Computed properties of La4CoPdSn8 (Cm)

La4CoPdSn8 was derived from La2CuSn4 (Amm2) by replacing 50% of the Cu by Pd in an ordered pattern, then replacing Cu by Ag, then replacing Ag by Co.

Structure relaxed by r2SCAN in the program VASP. Also run on that structure: BEEF-vdW (VASP). Relaxed separately: PBEsol (VASP) and the machine-learned potential PET-OMat-S.

Computing times, on virtual CPUs of a shared Intel Xeon server
Method | k-points | One run
r2SCAN (VASP) | 5×5×3 | 6.6 min on 16 CPUs
PBEsol (VASP) | 5×5×3 | 3 min on 8 CPUs
BEEF-vdW (VASP) | 5×5×3 | 6.3 min on 4 CPUs
PET-OMat-S | n/a | under 1 s on 1 CPU
One run is the wall time to compute the 14-atom cell from scratch, at fixed geometry with those k-points, plus any analysis of its bands, orbitals and charges, which differs between methods.

The properties listed below are for a state with no moment on Co. BEEF-vdW is a GGA with nonlocal correlation for dispersion forces, fitted with surface chemistry in mind. The density of states is a broadened average over interpolated bands, and can be 20% or more from the value at the Fermi level itself.

The crystal is monoclinic (Cm). Its primitive cell in extended XYZ format, in Å:
14
Lattice="4.5557 4.5865 0.0006 -4.5557 4.5865 0.0006 0 -2.2917 8.9907" pbc="T T T"
Pd 0 0.008 3.812
Co 0 4.59 3.763
Sn 0 6.824 2.53
Sn 0 2.356 2.514
Sn 0 -0.019 6.421
Sn 0 4.597 6.252
Sn 2.242 4.588 8.177
Sn -2.242 4.588 8.177
Sn 2.215 4.586 2.54
Sn -2.215 4.586 2.54
La 0 0.009 0.137
La 0 4.58 0.056
La 2.268 2.291 5.251
La -2.268 2.291 5.251

Property | Method and value
Formation energy (eV/atom) | r2SCAN gives −0.714, PBEsol gives −0.725, PET-OMat-S gives −0.680
Volume per atom (Å³) | r2SCAN gives 26.84, PBEsol gives 25.73, PET-OMat-S gives 26.91
Bulk modulus (GPa) | PET-OMat-S gives 61
Density of states within 0.4 eV of E_F (states/eV per atom) | r2SCAN gives 0.53, PBEsol gives 0.57, BEEF-vdW gives 0.61

It has no band gap in r2SCAN.

At 0 K, PET-OMat-S finds no imaginary vibration in a supercell of 56 atoms.